Relaxed structures: Mg2SnGeO6

Hydrostatic pressure was applied to Mg2SnGeO6. The atoms and the lattice relaxed at each pressure.

Mg2SnGeO6 (R3), at 2 GPa, relaxed in PBEsol:
{"group": "R3", "cell": {"a": 5.114, "c": 13.784}, "sites": [["Ge", "3a", 0, 0, 0.1514], ["Mg", "3a", 0, 0, 0.359], ["Mg", "3a", 0, 0, 0.6431], ["O", "9b", 0.0046, 0.6333, 0.4187], ["O", "9b", 0.0056, 0.2924, 0.2458], ["Sn", "3a", 0, 0, 0.853]]}

Mg2SnGeO6 (R3), at 4 GPa, relaxed in PBEsol:
{"group": "R3", "cell": {"a": 5.098, "c": 13.709}, "sites": [["Ge", "3a", 0, 0, 0.1511], ["Mg", "3a", 0, 0, 0.3591], ["Mg", "3a", 0, 0, 0.6434], ["O", "9b", 0.0048, 0.6335, 0.4184], ["O", "9b", 0.0065, 0.2928, 0.2459], ["Sn", "3a", 0, 0, 0.8534]]}

Mg2SnGeO6 (R3), at 8 GPa, relaxed in PBEsol:
{"group": "R3", "cell": {"a": 5.069, "c": 13.57}, "sites": [["Ge", "3a", 0, 0, 0.8493], ["Mg", "3a", 0, 0, 0.356], ["Mg", "3a", 0, 0, 0.6407], ["O", "9b", 0.0379, 0.6994, 0.9155], ["O", "9b", 0.0479, 0.373, 0.4206], ["Sn", "3a", 0, 0, 0.1459]]}
